Relaxed structures from a DFT study of Pt on Ga's site in GaAs (F-43m)

They can include metastable forms and reference structures, such as a clean host or a free molecule. Learned potentials proposed many of the starting structures, and made any amorphous part.

A periodic cell (As64Ga63Pt, atomic moments summing to 0.7 μB), relaxed in r2SCAN:
128
Lattice="-11.336 0 11.336 0 11.336 11.336 -11.336 11.336 0" pbc="T T T"
Ga -8.524 8.53 0.019
Ga -2.782 0.037 2.791
Ga -8.496 5.659 2.839
Ga -11.314 8.521 2.832
Ga -5.66 8.493 2.835
As -4.246 4.244 4.247
As -7.081 7.079 4.255
As -9.897 9.917 4.267
As -12.73 12.759 4.257
Ga -5.669 0.024 5.667
Ga -11.34 5.677 5.662
Ga -5.667 5.659 5.668
Ga -14.166 8.515 5.666
Ga -8.497 8.49 5.684
Ga -2.836 8.492 5.657
Ga -11.322 11.331 5.674
Ga -14.166 14.17 5.668
As -7.089 4.244 7.089
As -9.919 7.073 7.094
As -4.253 7.079 7.082
As -12.747 9.92 7.089
As -7.08 9.917 7.087
As -15.583 12.753 7.093
As -9.912 12.759 7.088
As -12.749 15.587 7.084
Ga -8.556 0.035 8.545
Ga -5.676 2.832 8.509
Ga -8.515 5.645 8.516
Ga -14.177 5.683 8.496
Ga -2.839 5.661 8.498
Ga -17.011 8.517 8.508
Ga -11.334 8.498 8.505
Ga -5.671 8.495 8.503
Ga -0.021 8.527 8.512
Ga -14.165 11.333 8.509
Ga -8.498 11.335 8.501
Ga -11.33 14.175 8.505
As -9.936 4.219 9.93
As -12.751 7.084 9.922
As -7.092 7.076 9.92
As -15.586 9.921 9.926
As -9.919 9.92 9.919
As -4.251 9.925 9.902
As -18.427 12.753 9.941
As -12.751 12.759 9.921
As -7.085 12.759 9.914
As -15.591 15.585 9.923
As -9.915 15.599 9.917
As -12.757 18.414 9.91
Pt -11.349 0.131 11.326
Ga -17.009 5.677 11.332
Ga -11.337 5.658 11.335
Ga -5.664 5.675 11.337
Ga -14.169 8.498 11.338
Ga -8.505 8.499 11.334
Ga -2.803 8.536 11.316
Ga -11.336 11.337 11.336
Ga -5.667 11.333 11.323
Ga -14.17 14.174 11.341
Ga -8.501 14.175 11.332
Ga -11.334 17.013 11.339
Ga -17.005 11.33 11.35
Ga -19.859 14.148 11.369
As -12.739 4.219 12.739
As -9.922 7.084 12.749
As -7.086 9.922 12.746
As -4.243 12.756 12.729
As -7.079 15.586 12.75
As -15.575 18.447 12.746
As -12.653 21.28 12.691
As -15.58 7.074 12.753
As -18.418 9.92 12.773
As -12.753 9.92 12.752
As -21.218 12.673 12.815
As -15.588 12.758 12.758
As -9.921 12.759 12.751
As -18.422 15.592 12.762
As -12.757 15.599 12.756
As -9.91 18.415 12.766
Ga -14.157 5.645 14.155
Ga -8.498 5.681 14.174
Ga -11.338 8.499 14.166
Ga -5.663 8.517 14.163
Ga -14.173 11.335 14.171
Ga -8.507 11.335 14.163
Ga -19.788 11.35 14.229
Ga -22.638 14.16 14.168
Ga -17.001 14.178 14.178
Ga -11.34 14.175 14.168
Ga -5.66 14.168 14.162
Ga -14.169 17.024 14.169
As -12.752 7.074 15.577
As -15.589 9.917 15.588
As -9.925 9.922 15.582
As -18.39 12.769 15.62
As -12.759 12.759 15.584
As -7.09 12.754 15.578
As -21.243 15.599 15.594
As -15.587 15.609 15.584
As -9.923 15.587 15.59
As -18.418 18.442 15.587
As -12.751 18.44 15.583
As -15.563 21.272 15.564
Ga -11.335 5.676 17.008
Ga -8.508 8.516 17.005
Ga -17.004 11.339 17.003
Ga -11.349 11.333 16.998
Ga -19.829 14.179 17.011
Ga -14.18 14.18 16.996
Ga -8.507 14.17 17.005
Ga -17.005 17.022 17.003
As -12.772 9.921 18.409
As -15.62 12.771 18.386
As -9.944 12.761 18.418
As -18.422 15.609 18.423
As -12.769 15.606 18.407
As -21.259 18.442 18.427
As -15.592 18.442 18.419
As -18.446 21.272 18.442
Ga -14.22 11.357 19.778
Ga -17.008 14.179 19.829
Ga -11.379 14.171 19.83
Ga -19.839 17.024 19.839
As -12.802 12.7 21.183
As -15.593 15.599 21.243
As -18.431 18.445 21.26
As -21.342 21.279 21.333
Ga -14.158 14.159 22.628

A periodic cell (As64Ga63Pt, charge +1), relaxed in r2SCAN:
128
Lattice="-11.336 0 11.336 0 11.336 11.336 -11.336 11.336 0" pbc="T T T"
Pt -0.028 0.023 0.02
Ga -5.672 5.675 0.004
Ga -8.515 8.527 0.013
Ga -2.837 0.006 2.838
Ga -0.006 2.824 2.829
Ga -8.499 5.675 2.832
Ga -2.837 5.662 2.834
Ga -11.331 8.506 2.845
Ga -5.663 8.495 2.836
Ga -8.491 11.322 2.848
As -4.251 4.246 4.25
As -7.084 7.087 4.251
As -9.919 9.922 4.259
As -12.749 12.75 4.253
Ga -5.671 0.014 5.668
Ga -2.832 2.838 5.671
Ga -11.328 5.673 5.667
Ga -5.667 5.665 5.666
Ga -0.007 5.674 5.669
Ga -14.171 8.511 5.676
Ga -8.497 8.496 5.674
Ga -2.84 8.495 5.658
Ga -11.333 11.339 5.678
Ga -5.67 11.321 5.667
Ga -8.506 14.175 5.677
As -7.084 4.247 7.082
As -9.921 7.087 7.087
As -4.252 7.087 7.082
As -12.75 9.922 7.091
As -7.087 9.921 7.088
As -15.582 12.754 7.088
As -9.919 12.758 7.091
As -12.749 15.592 7.089
Ga -8.504 0.026 8.496
Ga -11.325 2.84 8.489
Ga -5.66 2.84 8.499
Ga -14.172 5.673 8.502
Ga -8.497 5.667 8.496
Ga -2.835 5.674 8.499
Ga -17.005 8.515 8.507
Ga -11.338 8.5 8.506
Ga -5.672 8.497 8.498
Ga -0.017 8.525 8.505
Ga -14.166 11.339 8.508
Ga -8.505 11.338 8.505
Ga -2.848 11.323 8.484
Ga -11.335 14.175 8.508
Ga -5.679 14.176 8.502
Ga -8.51 17.017 8.507
As -9.917 4.252 9.914
As -12.753 7.081 9.921
As -7.088 7.087 9.919
As -15.583 9.923 9.923
As -9.92 9.919 9.918
As -4.256 9.924 9.917
As -18.415 12.757 9.92
As -12.751 12.758 9.922
As -7.091 12.759 9.917
As -15.582 15.594 9.921
As -9.923 15.598 9.921
As -12.754 18.437 9.921
Ga -8.499 2.835 11.325
Ga -11.337 5.661 11.334
Ga -5.67 5.672 11.327
Ga -14.168 8.5 11.336
Ga -8.507 8.501 11.335
Ga -2.841 8.508 11.331
Ga -16.996 11.34 11.338
Ga -11.337 11.336 11.334
Ga -5.677 11.34 11.33
Ga -14.165 14.176 11.336
Ga -8.508 14.176 11.332
Ga -2.828 14.159 11.337
Ga -11.337 17.016 11.334
As -9.923 7.081 12.748
As -7.091 9.923 12.746
As -21.252 12.727 12.732
As -4.251 12.749 12.746
As -9.924 12.759 12.747
As -12.752 15.599 12.748
As -7.089 15.592 12.747
As -12.738 21.269 12.743
As -12.753 4.245 12.751
As -15.586 7.084 12.751
As -18.416 9.925 12.755
As -12.754 9.919 12.75
As -15.582 12.758 12.751
As -18.419 15.59 12.759
As -15.594 18.424 12.76
As -9.924 18.436 12.753
Ga -8.506 5.672 14.168
Ga -11.339 8.5 14.164
Ga -5.677 8.512 14.167
Ga -14.169 11.336 14.165
Ga -8.509 11.34 14.161
Ga -16.997 14.173 14.166
Ga -11.339 14.177 14.161
Ga -5.669 14.173 14.164
Ga -14.169 17.009 14.166
As -12.753 7.083 15.581
As -15.587 9.921 15.583
As -9.926 9.924 15.577
As -18.416 12.77 15.593
As -12.756 12.76 15.577
As -7.088 12.755 15.577
As -21.25 15.587 15.587
As -15.591 15.598 15.585
As -9.924 15.595 15.578
As -18.427 18.427 15.588
As -12.764 18.424 15.593
As -15.594 21.253 15.592
Ga -8.51 8.515 17
Ga -11.342 11.341 16.989
Ga -14.171 14.175 16.991
Ga -8.499 14.178 16.99
Ga -17.008 17.013 17.003
As -12.759 9.925 18.408
As -15.596 12.771 18.411
As -9.923 12.76 18.405
As -18.426 15.601 18.422
As -12.763 15.593 18.413
As -21.255 18.438 18.426
As -15.594 18.428 18.423
As -18.427 21.259 18.422
As -12.729 12.729 21.241
As -15.589 15.588 21.247
As -18.432 18.44 21.253
As -21.292 21.323 21.281

A periodic cell (As64Ga63Pt, charge -1), relaxed in r2SCAN:
128
Lattice="-11.336 0 11.336 0 11.336 11.336 -11.336 11.336 0" pbc="T T T"
Ga -5.644 2.825 2.822
Ga -5.708 8.524 2.817
Ga -14.117 11.317 2.818
Ga -8.571 11.369 2.809
Ga -0.004 2.89 2.885
As -4.252 4.255 4.254
As -7.091 7.088 4.253
As -9.927 9.92 4.256
As -12.758 12.768 4.267
Ga -11.331 5.67 5.668
Ga -5.671 5.668 5.67
Ga -0.009 5.667 5.666
Ga -14.174 8.505 5.671
Ga -8.501 8.512 5.673
Ga -11.339 11.343 5.671
Ga -14.183 14.167 5.684
As -7.093 4.252 7.087
As -9.916 7.091 7.09
As -4.25 7.088 7.085
As -12.76 9.926 7.092
As -7.07 9.922 7.09
As -15.609 12.755 7.099
As -9.914 12.752 7.093
As -12.76 15.586 7.092
Ga -5.707 2.819 8.523
Ga -14.174 5.676 8.502
Ga -8.499 5.675 8.512
Ga -11.338 8.509 8.505
Ga -5.64 8.518 8.518
Ga -14.187 11.336 8.508
Ga -8.488 11.34 8.508
Ga -11.335 14.171 8.506
Ga -14.179 16.999 8.512
As -9.926 4.26 9.917
As -12.76 7.098 9.924
As -7.072 7.094 9.922
As -15.612 9.927 9.925
As -9.914 9.924 9.921
As -4.205 9.93 9.927
As -18.482 12.743 9.928
As -12.76 12.753 9.919
As -7.064 12.752 9.924
As -15.606 15.579 9.922
As -9.913 15.585 9.922
As -12.749 18.416 9.91
Ga -14.119 2.827 11.311
Ga -11.34 5.676 11.339
Ga -14.188 8.512 11.335
Ga -8.489 8.512 11.339
Pt -22.59 11.324 11.319
Ga -17.05 11.339 11.338
Ga -11.337 11.34 11.337
Ga -5.628 11.344 11.339
Ga -14.183 14.166 11.338
Ga -8.49 14.168 11.335
Ga -17.003 17.007 11.346
Ga -11.336 17.007 11.336
Ga -8.572 2.812 11.366
Ga -14.1 19.872 11.36
As -9.915 7.097 12.75
As -18.483 9.929 12.74
As -7.063 9.928 12.748
As -15.609 12.749 12.747
As -18.437 15.583 12.746
As -12.758 15.584 12.748
As -15.566 18.432 12.744
As -12.656 21.29 12.746
As -12.76 4.271 12.764
As -15.61 7.101 12.753
As -12.759 9.924 12.751
As -21.383 12.788 12.786
As -9.914 12.753 12.752
As -4.207 12.757 12.751
As -7.073 15.584 12.752
As -9.92 18.421 12.755
Ga -14.185 5.685 14.165
Ga -8.497 5.677 14.168
Ga -11.336 8.509 14.17
Ga -14.186 11.339 14.165
Ga -8.489 11.337 14.166
Ga -17.023 14.172 14.168
Ga -11.338 14.17 14.168
Ga -14.174 17.004 14.169
Ga -8.499 17.002 14.163
Ga -16.983 19.842 14.165
Ga -11.348 19.827 14.181
As -12.76 7.093 15.585
As -15.607 9.922 15.58
As -9.913 9.924 15.581
As -12.758 12.75 15.579
As -18.437 12.751 15.58
As -7.072 12.755 15.581
As -21.24 15.618 15.614
As -15.594 15.585 15.581
As -9.916 15.585 15.584
As -18.408 18.428 15.576
As -12.761 18.409 15.601
As -15.574 21.263 15.584
Ga -14.176 8.514 17
Ga -8.494 8.499 16.993
Ga -11.337 11.338 17.003
Ga -17.004 11.351 17.005
Ga -19.832 14.173 17.01
Ga -14.174 14.172 16.999
Ga -8.501 14.163 17
Ga -17.002 17.009 17.002
Ga -17.002 22.666 17.001
As -12.747 9.914 18.418
As -15.566 12.749 18.428
As -9.924 12.757 18.419
As -18.406 15.582 18.423
As -12.762 15.604 18.406
As -21.239 18.388 18.385
As -15.591 18.427 18.424
As -18.424 21.255 18.414
Ga -8.551 11.295 19.844
Ga -16.982 14.171 19.839
Ga -11.35 14.186 19.826
Ga -19.828 16.998 19.833
Ga -22.653 19.788 19.788
Ga -17.018 19.837 19.836
Ga -14.102 11.363 19.869
As -21.327 21.207 21.21
As -12.661 12.753 21.29
As -15.575 15.59 21.259
As -18.422 18.416 21.254
Ga -19.885 19.844 22.627
Ga -17.003 17.003 22.662

A periodic cell (As64Ga63Pt, charge -2, atomic moments summing to 0.7 μB), relaxed in r2SCAN:
128
Lattice="-11.336 0 11.336 0 11.336 11.336 -11.336 11.336 0" pbc="T T T"
As -9.915 9.926 4.233
As -12.748 12.757 4.234
As -4.251 4.247 4.251
As -7.09 7.082 4.252
Ga -5.671 5.662 5.672
Ga -8.513 8.509 5.661
Ga -11.333 11.34 5.65
Ga -14.163 14.157 5.661
As -7.094 4.245 7.093
As -9.917 7.081 7.087
As -4.252 7.082 7.09
As -12.751 9.921 7.077
As -7.082 9.915 7.084
As -15.595 12.758 7.088
As -9.914 12.756 7.078
As -12.759 15.588 7.086
Ga -8.521 5.65 8.521
Ga -11.34 8.501 8.498
Ga -5.658 8.509 8.515
Ga -14.176 11.333 8.498
Ga -8.498 11.339 8.499
Ga -17.029 14.152 8.524
Ga -11.333 14.173 8.497
Ga -14.163 17.01 8.519
As -9.933 4.224 9.93
As -12.755 7.082 9.916
As -7.086 7.081 9.917
As -15.597 9.921 9.922
As -9.918 9.919 9.918
As -4.23 9.927 9.915
As -18.459 12.743 9.934
As -12.756 12.755 9.916
As -7.077 12.756 9.913
As -15.595 15.585 9.921
As -9.918 15.591 9.918
As -12.747 18.44 9.918
Pt -11.276 0.02 11.276
Ga -11.34 5.655 11.339
Ga -14.176 8.499 11.333
Ga -8.498 8.501 11.339
Ga -17.028 11.337 11.344
Ga -11.338 11.338 11.337
Ga -5.649 11.34 11.333
Ga -14.176 14.172 11.341
Ga -8.497 14.172 11.332
Ga -17.002 17.01 11.35
Ga -11.337 17.02 11.337
Ga -19.883 14.136 11.393
Ga -14.124 19.886 11.368
As -4.232 12.757 12.746
As -18.421 15.591 12.75
As -15.571 18.433 12.739
As -9.92 18.44 12.748
As -12.696 21.347 12.698
As -12.753 4.236 12.751
As -15.592 7.087 12.759
As -9.917 7.081 12.753
As -18.452 9.924 12.755
As -12.755 9.917 12.755
As -7.077 9.921 12.75
As -21.318 12.732 12.764
As -15.597 12.756 12.758
As -9.917 12.754 12.755
As -12.754 15.591 12.754
As -7.086 15.587 12.758
Ga -11.368 19.886 14.127
Ga -14.141 22.641 14.142
Ga -14.162 5.66 14.161
Ga -17.022 8.514 14.161
Ga -11.333 8.499 14.175
Ga -14.175 11.34 14.173
Ga -8.498 11.332 14.175
Ga -19.86 11.393 14.155
Ga -22.632 14.176 14.17
Ga -17.01 14.186 14.177
Ga -11.341 14.171 14.175
Ga -5.66 14.157 14.161
Ga -19.828 17.005 14.176
Ga -14.169 17.021 14.168
Ga -8.517 17.01 14.163
Ga -16.986 19.84 14.168
As -12.76 7.086 15.59
As -15.591 9.917 15.589
As -9.922 9.921 15.595
As -18.412 12.758 15.594
As -12.76 12.756 15.595
As -7.088 12.758 15.593
As -21.25 15.608 15.601
As -15.584 15.601 15.58
As -9.921 15.585 15.594
As -18.414 18.432 15.579
As -12.74 18.433 15.572
As -15.583 21.264 15.584
Ga -14.163 8.514 17.019
Ga -17.005 11.347 17.005
Ga -11.344 11.337 17.025
Ga -19.831 14.183 16.999
Ga -14.179 14.187 17.006
Ga -8.523 14.152 17.027
Ga -22.667 17.005 17.003
Ga -17.003 17.015 17.001
Ga -11.348 17.011 17
Ga -19.832 19.833 17.01
Ga -14.169 19.84 16.987
Ga -17 22.661 16.999
As -12.755 9.924 18.448
As -15.595 12.759 18.41
As -18.419 15.594 18.419
As -12.752 15.593 18.417
As -21.257 18.406 18.407
As -15.582 18.432 18.413
As -18.411 21.257 18.41
As -9.934 12.744 18.456
Ga -16.999 14.184 19.83
Ga -19.834 17.012 19.833
Ga -14.178 17.006 19.827
Ga -22.623 19.844 19.843
Ga -17.012 19.834 19.832
Ga -14.153 11.392 19.857
Ga -11.394 14.138 19.877
Ga -19.861 22.613 19.859
As -15.602 15.608 21.249
As -12.762 12.732 21.313
As -18.409 18.407 21.257
As -21.259 21.233 21.258
Ga -14.168 14.174 22.628
Ga -19.847 19.844 22.623
Ga -17.004 17.005 22.666

A periodic cell (As64Ga63Pt, atomic moments summing to 0.7 μB), relaxed in r2SCAN:
128
Lattice="-11.336 0 11.336 0 11.336 11.336 -11.336 11.336 0" pbc="T T T"
Ga -2.833 0.009 2.835
Ga -8.506 5.675 2.83
Ga -11.325 8.53 2.82
Ga -5.668 8.499 2.834
As -4.247 4.246 4.249
As -7.083 7.08 4.252
As -9.911 9.925 4.257
As -12.748 12.756 4.255
Ga -5.67 0.003 5.67
Ga -11.332 5.675 5.665
Ga -5.667 5.659 5.668
Ga -14.17 8.514 5.663
Ga -8.499 8.496 5.671
Ga -2.834 8.497 5.665
Ga -11.331 11.34 5.672
Ga -5.669 11.33 5.668
Ga -14.165 14.17 5.673
As -7.089 4.245 7.089
As -9.918 7.082 7.087
As -4.251 7.08 7.084
As -12.75 9.921 7.087
As -7.085 9.918 7.084
As -15.588 12.753 7.089
As -9.914 12.759 7.089
As -12.749 15.593 7.09
Ga -14.171 5.674 8.502
Ga -8.508 5.657 8.508
Ga -17.007 8.51 8.499
Ga -11.335 8.501 8.504
Ga -5.67 8.496 8.499
Ga -14.17 11.336 8.506
Ga -8.499 11.337 8.503
Ga -17.006 14.167 8.509
Ga -11.333 14.174 8.506
Ga -14.164 17.011 8.507
As -9.925 4.236 9.924
As -12.751 7.085 9.922
As -7.086 7.081 9.919
As -15.589 9.921 9.923
As -9.918 9.921 9.919
As -4.254 9.923 9.91
As -18.427 12.748 9.925
As -12.753 12.756 9.921
As -7.085 12.759 9.916
As -15.586 15.592 9.922
As -9.917 15.596 9.918
As -12.744 18.437 9.922
Pt -11.342 0.036 11.343
Ga -17.01 5.678 11.33
Ga -11.339 5.659 11.338
Ga -5.665 5.674 11.335
Ga -19.85 8.528 11.322
Ga -14.172 8.501 11.337
Ga -8.502 8.502 11.336
Ga -2.814 8.534 11.328
Ga -17.005 11.337 11.344
Ga -11.336 11.338 11.337
Ga -5.665 11.341 11.332
Ga -19.852 14.148 11.345
Ga -14.17 14.174 11.339
Ga -8.502 14.176 11.334
Ga -11.336 17.01 11.337
As -9.921 7.084 12.749
As -7.082 9.922 12.748
As -15.576 18.439 12.746
As -9.92 18.438 12.745
As -12.738 21.316 12.743
As -12.751 4.236 12.751
As -15.589 7.082 12.753
As -18.424 9.921 12.757
As -12.755 9.92 12.752
As -21.269 12.726 12.772
As -15.586 12.758 12.756
As -9.919 12.758 12.752
As -4.252 12.759 12.751
As -18.421 15.587 12.754
As -12.755 15.594 12.754
As -7.087 15.596 12.75
Ga -14.164 5.659 14.163
Ga -8.502 5.671 14.169
Ga -11.337 8.502 14.168
Ga -5.66 8.512 14.168
Ga -19.822 11.341 14.184
Ga -14.173 11.336 14.17
Ga -8.503 11.337 14.167
Ga -22.658 14.166 14.175
Ga -16.998 14.181 14.17
Ga -11.338 14.175 14.167
Ga -5.671 14.171 14.167
Ga -14.167 17.019 14.165
As -12.753 7.082 15.585
As -15.588 9.918 15.587
As -9.922 9.922 15.585
As -18.409 12.769 15.597
As -12.758 12.758 15.581
As -7.088 12.754 15.587
As -21.252 15.598 15.596
As -15.585 15.604 15.583
As -9.922 15.593 15.584
As -18.422 18.43 15.58
As -12.751 18.436 15.579
As -15.589 21.266 15.589
Ga -11.333 5.678 17.01
Ga -8.501 8.509 17.005
Ga -11.344 11.338 17
Ga -19.837 14.181 17.01
Ga -14.172 14.18 16.993
Ga -8.508 14.169 17.004
Ga -17.004 17.019 17.001
As -12.758 9.922 18.418
As -9.924 12.749 18.421
As -15.597 12.769 18.407
As -18.42 15.602 18.419
As -12.759 15.59 18.417
As -21.255 18.434 18.424
As -15.582 18.429 18.42
As -18.422 21.261 18.42
Ga -11.326 8.525 19.843
Ga -14.183 11.341 19.819
Ga -8.506 11.33 19.839
Ga -17.009 14.181 19.836
Ga -11.343 14.151 19.843
Ga -19.839 17.018 19.838
As -12.765 12.723 21.263
As -15.594 15.597 21.25
As -18.427 18.436 21.254
As -21.277 21.298 21.267
Ga -14.171 14.163 22.657

A periodic cell (As27Ga26Pt, charge +2, net moment 1 μB), relaxed in HSE06:
54
Lattice="-8.502 0 8.502 0 8.502 8.502 -8.502 8.502 0" pbc="T T T"
Ga -2.844 2.821 0.027
Ga -5.664 5.684 0.037
Ga -0.055 2.827 2.845
Ga -5.68 2.861 2.822
Ga -2.847 5.646 2.83
Ga -2.867 0.088 2.862
Ga -8.468 5.677 2.863
Ga -5.633 8.464 2.886
As -4.258 4.242 4.25
As -7.085 7.086 4.285
As -9.919 9.916 4.291
Ga -5.656 0.087 5.634
Ga -0.058 5.687 5.643
Ga -2.88 8.473 5.62
Ga -8.477 2.827 5.651
Ga -2.84 2.862 5.676
Ga -5.67 5.646 5.67
Ga -11.331 5.669 5.684
Ga -8.503 8.496 5.699
Ga -5.688 11.331 5.681
As -7.102 4.236 7.089
As -9.922 7.078 7.096
As -4.279 7.091 7.076
As -12.734 9.916 7.091
As -7.097 9.927 7.096
As -9.917 12.765 7.093
Ga -5.678 2.821 8.459
Ga -8.51 5.661 8.5
Ga -2.851 5.691 8.457
Ga -11.327 8.495 8.507
Ga -5.694 8.497 8.496
Pt -0.008 8.503 8.504
Ga -8.509 11.343 8.503
As -9.922 4.237 9.908
As -12.741 7.087 9.926
As -7.099 7.078 9.905
As -15.589 9.817 9.941
As -9.924 9.925 9.908
As -4.285 9.919 9.908
As -12.764 12.744 9.925
As -7.101 12.767 9.911
As -9.908 15.622 9.932
Ga -5.692 5.672 11.318
Ga -8.515 8.497 11.303
Ga -11.332 11.331 11.322
As -9.936 7.091 12.717
As -7.102 9.919 12.713
As -12.761 9.95 12.752
As -15.587 12.744 12.75
As -9.938 12.745 12.756
As -12.76 15.563 12.752
As -9.929 9.831 15.565
As -12.758 12.744 15.58
As -15.601 15.624 15.589

A periodic cell (As27Ga26Pt, charge +1), relaxed in HSE06:
54
Lattice="-8.502 0 8.502 0 8.502 8.502 -8.502 8.502 0" pbc="T T T"
Ga -2.837 0.09 2.836
Ga -2.811 5.603 2.815
Ga -8.481 5.724 2.832
Ga -8.481 11.288 2.838
Ga -5.56 8.439 2.944
As -4.249 4.231 4.251
As -7.065 7.068 4.297
As -9.901 9.921 4.287
Ga -2.929 8.45 5.572
Ga -5.668 0.088 5.662
Ga -5.686 5.601 5.691
Ga -11.333 5.675 5.674
Ga -8.491 8.49 5.696
Ga -11.323 11.36 5.683
Ga -5.679 11.353 5.683
As -7.108 4.176 7.102
As -9.905 7.065 7.098
As -4.292 7.073 7.067
As -12.721 9.917 7.103
As -7.091 9.935 7.094
As -9.908 12.786 7.09
Pt -8.504 0.203 8.506
Ga -8.503 5.626 8.502
Ga -14.179 5.727 8.526
Ga -2.822 5.729 8.47
Ga -11.309 8.489 8.513
Ga -5.693 8.491 8.494
Ga -14.173 11.286 8.518
Ga -2.834 11.29 8.473
Ga -8.499 11.361 8.504
As -9.9 4.175 9.9
As -12.709 7.068 9.938
As -7.098 7.066 9.906
As -9.911 9.935 9.912
As -4.281 9.924 9.899
As -12.746 12.767 9.915
As -7.09 12.79 9.915
As -9.851 15.691 9.866
As -15.486 9.732 10.029
Ga -5.674 5.676 11.33
Ga -8.51 8.491 11.31
Ga -11.323 11.353 11.323
Ga -5.683 11.36 11.321
As -9.936 7.073 12.712
As -7.105 9.924 12.721
As -9.921 12.774 12.74
As -12.75 9.971 12.756
As -15.588 12.767 12.763
As -12.752 15.595 12.752
Ga -8.526 5.73 14.176
Ga -8.535 11.296 14.159
As -10.011 9.761 15.478
As -12.762 12.77 15.591
As -15.647 15.696 15.653

A periodic cell (As27Ga26Pt, net moment 1 μB), relaxed in HSE06:
54
Lattice="-8.502 0 8.502 0 8.502 8.502 -8.502 8.502 0" pbc="T T T"
Ga -2.797 0.037 2.785
Ga -2.831 5.626 2.81
Ga -8.494 5.676 2.824
Ga -5.631 8.483 2.879
As -4.258 4.228 4.244
As -7.077 7.063 4.262
As -9.906 9.912 4.252
Ga -2.884 8.49 5.612
Ga -5.725 0.036 5.699
Ga -2.845 2.818 5.663
Ga -5.686 5.625 5.678
Ga -0.026 5.682 5.668
Ga -8.5 8.482 5.668
As -7.107 4.199 7.087
As -9.922 7.07 7.085
As -4.266 7.068 7.065
As -12.762 9.909 7.099
As -7.09 9.916 7.078
As -9.93 12.741 7.073
Pt -8.52 0.139 8.489
Ga -8.512 5.635 8.494
Ga -2.819 5.689 8.478
Ga -11.343 8.481 8.504
Ga -5.678 8.482 8.485
Ga -14.194 11.305 8.529
Ga -8.509 11.333 8.495
Ga -5.696 14.186 8.508
As -9.819 15.605 9.837
As -9.918 4.198 9.899
As -12.754 7.065 9.925
As -7.1 7.071 9.903
As -9.93 9.916 9.911
As -4.258 9.912 9.888
As -7.089 12.742 9.918
As -12.756 12.763 9.91
As -15.546 9.815 9.982
Ga -5.673 5.675 11.329
Ga -8.521 8.482 11.32
Ga -16.978 11.313 11.326
Ga -11.347 11.338 11.327
Ga -5.675 11.319 11.326
As -9.942 7.066 12.73
As -12.761 9.933 12.746
As -7.117 9.915 12.738
As -9.937 12.768 12.736
As -12.762 15.614 12.744
As -15.59 12.764 12.751
Ga -14.177 11.339 14.163
Ga -8.556 11.32 14.156
Ga -11.351 14.176 14.16
As -9.984 9.843 15.502
As -12.771 12.767 15.578
As -15.691 15.606 15.669
Ga -11.338 11.312 16.949

A periodic cell (As27Ga26Pt, charge -1), relaxed in HSE06:
54
Lattice="-8.502 0 8.502 0 8.502 8.502 -8.502 8.502 0" pbc="T T T"
As -4.261 4.236 4.242
As -7.08 7.073 4.234
As -9.905 9.915 4.224
Ga -2.868 2.784 5.649
Ga -8.502 8.487 5.65
Ga -0.032 5.632 5.652
Ga -5.673 5.665 5.673
As -7.096 4.238 7.081
As -9.933 7.087 7.079
As -4.224 7.078 7.069
As -12.805 9.907 7.101
As -7.079 9.907 7.07
As -9.945 12.7 7.059
Pt -8.503 0.046 8.501
Ga -8.511 5.662 8.494
Ga -11.372 8.486 8.502
Ga -5.651 8.486 8.485
Ga -8.512 11.311 8.493
Ga -11.309 14.156 8.489
Ga -5.715 14.158 8.491
Ga -14.21 11.338 8.552
As -9.776 15.52 9.814
As -9.928 4.239 9.907
As -12.801 7.078 9.916
As -7.088 7.088 9.909
As -15.616 9.907 9.94
As -9.943 9.906 9.918
As -4.22 9.91 9.886
As -7.079 12.704 9.925
As -12.756 12.768 9.915
Ga -11.246 16.992 11.244
Ga -11.353 5.667 11.311
Ga -5.659 5.684 11.336
Ga -14.203 8.548 11.322
Ga -8.521 8.486 11.338
Ga -11.363 11.332 11.342
Ga -5.658 11.289 11.335
Ga -16.967 11.359 11.326
Ga -8.493 14.135 11.333
As -12.759 9.9 12.748
As -15.574 12.769 12.749
As -9.945 12.767 12.744
As -12.76 15.643 12.746
As -9.944 7.073 12.752
As -7.118 9.915 12.762
Ga -5.779 8.489 14.242
Ga -11.317 8.55 14.172
Ga -14.157 11.333 14.151
Ga -8.561 11.351 14.168
Ga -11.362 14.182 14.154
As -9.902 9.9 15.563
As -12.765 12.768 15.579
As -15.752 15.518 15.672
Ga -11.312 11.334 16.934

A periodic cell (As27Ga26Pt, charge -2, net moment 1 μB), relaxed in HSE06:
54
Lattice="-8.502 0 8.502 0 8.502 8.502 -8.502 8.502 0" pbc="T T T"
As -4.258 4.241 4.239
As -7.088 7.069 4.215
As -9.916 9.911 4.217
Ga -8.504 8.486 5.638
Ga -5.682 5.668 5.668
Ga -11.348 11.303 5.656
As -7.089 4.22 7.074
As -9.927 7.075 7.074
As -4.226 7.069 7.073
As -12.791 9.908 7.083
As -7.083 9.906 7.069
As -9.934 12.738 7.064
Pt -8.501 0.063 8.492
Ga -8.508 5.641 8.49
Ga -11.366 8.486 8.494
Ga -5.651 8.486 8.486
Ga -8.508 11.331 8.49
Ga -11.305 14.172 8.529
Ga -14.198 11.316 8.556
As -9.833 15.584 9.829
As -9.924 4.22 9.908
As -12.79 7.07 9.908
As -7.088 7.075 9.908
As -15.601 9.896 9.914
As -9.931 9.906 9.913
As -4.225 9.908 9.899
As -7.083 12.741 9.915
As -12.755 12.755 9.907
Ga -11.336 5.667 11.311
Ga -14.2 8.547 11.305
Ga -8.512 8.485 11.343
Ga -16.949 11.32 11.31
Ga -11.359 11.329 11.344
Ga -5.671 11.304 11.322
Ga -14.163 14.158 11.335
Ga -8.544 14.168 11.297
Ga -11.279 16.952 11.268
As -12.756 9.888 12.744
As -15.59 12.753 12.745
As -9.922 12.751 12.741
As -12.756 15.605 12.742
As -9.927 7.068 12.765
As -7.098 9.91 12.765
Ga -14.155 11.329 14.143
Ga -11.353 14.153 14.148
Ga -11.314 8.547 14.181
Ga -8.569 11.315 14.177
Ga -16.975 14.166 14.184
Ga -14.237 16.95 14.213
As -9.91 9.89 15.578
As -12.758 12.751 15.581
As -15.682 15.579 15.651
Ga -11.315 11.312 16.927
Ga -14.211 14.172 16.951
